Relaxed structures: Al2S3

Films of Al2S3 with (10-10) faces were cut to different thicknesses. Each has the bulk's composition, and bare surfaces. The in-plane lattice was held at the bulk's, and all atoms relaxed.

The (10-10) surface of Al2S3 (R-3c), 3.5 Å film, relaxed in PBEsol:
20
Lattice="16.3053 0 0 0 6.0242 0 0 0 15.0262" pbc="T T F"
S 6.9 1.262 6.349
S 12.227 1.504 6.276
S 4.074 4.52 6.276
S 15.052 4.762 6.349
S 1.254 1.751 6.35
S 9.407 4.274 6.35
Al 0.29 0 7.513
Al 5.18 0.001 7.513
Al 8.443 0 7.513
Al 2.973 3.013 7.513
Al 7.862 3.012 7.513
Al 11.125 3.011 7.513
Al 16.015 3.012 7.513
Al 13.333 6.023 7.513
S 15.051 1.262 8.676
S 4.078 1.508 8.75
S 9.406 1.75 8.677
S 1.253 4.274 8.677
S 12.231 4.516 8.75
S 6.899 4.763 8.676

The (10-10) surface of Al2S3 (R-3c), 5.2 Å film, relaxed in PBEsol:
30
Lattice="16.3053 0 0 0 6.0242 0 0 0 16.7653" pbc="T T F"
S 9.282 2.434 5.612
S 1.129 3.59 5.612
S 12.73 1.56 5.709
S 4.577 4.464 5.709
Al 11.094 2.489 6.888
Al 2.941 3.535 6.888
S 16.258 0.731 7.253
Al 14.081 1.401 7.338
Al 5.928 4.623 7.338
S 8.105 5.294 7.253
Al 8.548 1.486 7.408
Al 0.396 4.538 7.408
S 3.306 1.49 7.886
S 11.459 4.535 7.886
S 6.794 2.619 8.383
S 14.947 3.406 8.383
S 10.282 1.49 8.879
S 2.129 4.535 8.879
Al 15.812 1.401 9.427
Al 5.04 1.486 9.357
Al 13.192 4.538 9.357
Al 7.659 4.623 9.427
S 13.635 0.731 9.512
S 5.483 5.294 9.512
Al 2.494 2.489 9.878
Al 10.647 3.535 9.878
S 0.858 1.56 11.056
S 9.011 4.464 11.056
S 4.306 2.434 11.153
S 12.458 3.59 11.153

The (10-10) surface of Al2S3 (R-3c), 7.0 Å film, relaxed in PBEsol:
40
Lattice="16.3053 0 0 0 6.0242 0 0 0 18.5043" pbc="T T F"
S 12.149 0.838 6.309
S 1.341 2.127 6.278
S 9.494 3.897 6.278
S 3.996 5.187 6.309
S 7.081 0.666 6.431
S 15.234 5.358 6.431
Al 7.924 2.536 7.299
Al 11.153 2.518 7.293
Al 3 3.506 7.293
Al 16.076 3.489 7.299
Al 0.419 0.581 7.792
Al 8.572 5.443 7.792
Al 5.277 0.042 7.974
Al 13.43 5.982 7.974
S 14.907 1.933 8.426
S 6.754 4.091 8.426
S 9.486 1.497 8.605
S 4.261 2.123 8.565
S 12.414 3.901 8.565
S 1.333 4.527 8.605
S 6.609 0.889 9.94
S 1.385 1.515 9.9
S 9.537 4.509 9.9
S 14.762 5.135 9.94
S 12.269 1.079 10.079
S 4.116 4.945 10.079
Al 5.593 2.97 10.53
Al 13.746 3.054 10.53
Al 10.451 2.431 10.712
Al 2.299 3.593 10.712
Al 2.947 0.477 11.205
Al 16.023 0.494 11.211
Al 7.87 5.53 11.211
Al 11.099 5.548 11.205
S 3.789 2.346 12.074
S 11.941 3.678 12.074
S 9.529 0.885 12.226
S 15.027 2.174 12.195
S 6.874 3.85 12.195
S 1.377 5.139 12.226
